Tetragonal TiNiRu5 from first principles

This crystal was built from TiNiAl5 (P4/mmm) by replacing Al by Pt, then replacing Pt by Ru.

Method
We optimised the atoms and lattice with plane-wave r2SCAN in our DFT code, keeping the symmetry. We then ran optB86b-vdW+SOC (VASP) on the result. For comparison we relaxed it with the hybrid HSE06 (our DFT code) and PBEsol (our DFT code).

Computing times, on virtual CPUs of a shared AMD EPYC server
Method | k-points | One run
r2SCAN (our DFT code) | 10×10×6 | 62 s on 1 CPU
PBEsol (our DFT code) | 10×10×6 | 43 s on 1 CPU
optB86b-vdW+SOC (VASP) | 10×10×6 | not given
r2SCAN (our DFT code, second run) | 10×10×6 | 44 s on 1 CPU
HSE06 (our DFT code) | 8×8×5 | 60 s on 4 CPUs
HSE12 (our DFT code) | 8×8×5 | 69 s on 4 CPUs
PBEsol+DMFT (w2dynamics) | 10×10×6 | not given
One run is the wall time to compute the 7-atom cell from scratch, at fixed geometry with those k-points, plus any analysis of its bands, orbitals and charges, which differs between methods. DMFT's k-points and times are for primitive cells, which can have fewer atoms, and one run covers its bands and all the iterations of its loop.

A machine-learned potential finds that this structure, once disturbed, distorts and gains at least 42 meV per atom. The properties listed below are for a state with no moment on Ni. HSE06 tends to make a metal's bands too wide and its moments too large, so a GGA is often nearer to measurement. The density of states is a broadened average over interpolated bands, and can be 20% or more from the value at the Fermi level itself.

Structure
The crystal is tetragonal (P4/mmm). Its primitive cell in POSCAR format:
TiNiRu5
1.0
2.644 0 2.644
2.644 0 -2.644
0 7.1117 0
Ru Ti Ni
5 1 1
Direct
0.5 0.5 0
0 0.5 0.2774
0 0.5 0.7226
0.5 0 0.2774
0.5 0 0.7226
0 0 0
0 0 0.5

Properties
Property | r2SCAN | HSE06 | PBEsol | optB86b-vdW+SOC
Formation energy (eV/atom) | 0.218 | 0.266 | 0.251 | n/a
Volume per atom (Å³) | 14.20 | 13.99 | 14.00 | n/a
Bulk modulus (GPa) | n/a | 251 | 250 | n/a
Density of states at E_F (states/eV per atom) | 1.18 | 0.83 | 1.26 | 1.28
Shear modulus (GPa) | n/a | n/a | 63 | n/a
Debye temperature from elasticity (K) | n/a | n/a | 345 | n/a
Highest phonon at Γ (cm⁻¹) | 300 | 310 | 305 | n/a

It has no band gap in r2SCAN, and the states at the Fermi level are mainly Ru d. It has none in HSE06 or HSE12 either. Dynamical mean-field theory (PBEsol+DMFT in w2dynamics; U = 8.5 eV and J = 0.93 eV on Ni d; U = 4.7 eV and J = 0.62 eV on Ru d; U = 3.7 eV and J = 0.57 eV on Ti d) describes the paramagnet at 600 K. Such results depend on U and J. The paramagnet is a Fermi liquid. It has a mass enhancement of 1.3 and no large unscreened d moment.

Stability
At 0 K, r2SCAN finds no imaginary vibration at the zone centre, though the machine-learned potential PET-OMat-S finds it unstable, with imaginary vibration in a supercell of 28 atoms (down to 61i cm⁻¹). In r2SCAN it is unstable against its elements.